Relaxed structures: ScIn4GaN6

Biaxial strain was applied to ScIn4GaN6 in the (001) plane. Positive strain is tensile. Indices refer to the conventional cell of the ordered crystal (C2/m). The atoms and the rest of the lattice relaxed, so that the only stress is the imposed one.

ScIn4GaN6 (C2/m), -0.8% biaxial strain in the (001) plane, relaxed in PBEsol (VASP):
{"group": "C2/m", "cell": {"a": 16.575, "b": 3.195, "c": 5.629, "beta": 108.85}, "sites": [["Ga", "2b", 0, 0.5, 0], ["In", "4i", 0.1631, 0, 0.3314], ["In", "4i", 0.1646, 0.5, 0.8345], ["N", "4i", 0.0744, 0, 0.9219], ["N", "4i", 0.0792, 0.5, 0.4175], ["N", "4i", 0.2494, 0.5, 0.2466], ["Sc", "2c", 0, 0, 0.5]]}

ScIn4GaN6 (C2/m), -1.6% biaxial strain in the (001) plane, relaxed in PBEsol (VASP):
{"group": "C2/m", "cell": {"a": 16.441, "b": 3.169, "c": 5.661, "beta": 108.47}, "sites": [["Ga", "2b", 0, 0.5, 0], ["In", "4i", 0.1631, 0, 0.3318], ["In", "4i", 0.1645, 0.5, 0.8351], ["N", "4i", 0.0741, 0, 0.9222], ["N", "4i", 0.0797, 0.5, 0.4198], ["N", "4i", 0.2491, 0.5, 0.2458], ["Sc", "2c", 0, 0, 0.5]]}

ScIn4GaN6 (C2/m), -2.4% biaxial strain in the (001) plane, relaxed in PBEsol (VASP):
{"group": "C2/m", "cell": {"a": 16.307, "b": 3.144, "c": 5.695, "beta": 108.12}, "sites": [["Ga", "2b", 0, 0.5, 0], ["In", "4i", 0.1632, 0, 0.332], ["In", "4i", 0.1644, 0.5, 0.8355], ["N", "4i", 0.0738, 0, 0.9224], ["N", "4i", 0.0801, 0.5, 0.4218], ["N", "4i", 0.2489, 0.5, 0.2451], ["Sc", "2c", 0, 0, 0.5]]}

ScIn4GaN6 (C2/m), -2.4% biaxial strain in the (001) plane, other dimensions held, relaxed in PBEsol (VASP):
{"group": "C2/m", "cell": {"a": 16.308, "b": 3.144, "c": 5.585, "beta": 108.83}, "sites": [["Ga", "2b", 0, 0.5, 0], ["In", "4i", 0.1633, 0, 0.3316], ["In", "4i", 0.1641, 0.5, 0.8344], ["N", "4i", 0.0744, 0, 0.9214], ["N", "4i", 0.0789, 0.5, 0.4154], ["N", "4i", 0.2497, 0.5, 0.2469], ["Sc", "2c", 0, 0, 0.5]]}
